Relaxed structures: Fe

Films of Fe with (11-20) faces were cut to different thicknesses. Each has the bulk's composition, and bare surfaces. The in-plane lattice was held at the bulk's, and all atoms relaxed.

The (11-20) surface of Fe (P63/mmc), 3.6 Å film, relaxed in PBEsol (VASP) (doubtful):
6
Lattice="3.8395 0 0 0 4.2039 0 0 0 15.4278" pbc="T T F"
Fe 2.88 0.583 6.611
Fe 0.96 3.621 6.611
Fe 0.96 1.522 7.714
Fe 2.88 2.682 7.714
Fe 2.88 0.583 8.817
Fe 0.96 3.621 8.817

The (11-20) surface of Fe (P63/mmc), 4.9 Å film, relaxed in PBEsol (VASP) (doubtful):
8
Lattice="3.8395 0 0 0 4.2039 0 0 0 16.6416" pbc="T T F"
Fe 2.88 0.592 6.627
Fe 0.96 3.612 6.627
Fe 0.96 1.478 7.699
Fe 2.88 2.726 7.699
Fe 2.88 0.624 8.943
Fe 0.96 3.58 8.943
Fe 0.96 1.51 10.015
Fe 2.88 2.694 10.015

The (11-20) surface of Fe (P63/mmc), 6.1 Å film, relaxed in PBEsol (VASP) (doubtful):
10
Lattice="3.8395 0 0 0 4.2039 0 0 0 17.8555" pbc="T T F"
Fe 2.88 0.652 6.6
Fe 0.96 3.552 6.6
Fe 0.96 1.458 7.709
Fe 2.88 2.746 7.709
Fe 2.88 0.674 8.928
Fe 0.96 3.529 8.928
Fe 0.96 1.458 10.147
Fe 2.88 2.746 10.147
Fe 2.88 0.652 11.255
Fe 0.96 3.552 11.255

The (11-20) surface of Fe (P63/mmc), 7.3 Å film, relaxed in PBEsol (VASP) (doubtful):
12
Lattice="3.8395 0 0 0 4.2039 0 0 0 19.0694" pbc="T T F"
Fe 2.88 0.69 6.582
Fe 0.96 3.514 6.582
Fe 0.96 1.44 7.708
Fe 2.88 2.764 7.708
Fe 2.88 0.69 8.916
Fe 0.96 3.514 8.916
Fe 0.96 1.412 10.153
Fe 2.88 2.792 10.153
Fe 2.88 0.662 11.361
Fe 0.96 3.542 11.361
Fe 0.96 1.412 12.487
Fe 2.88 2.792 12.487
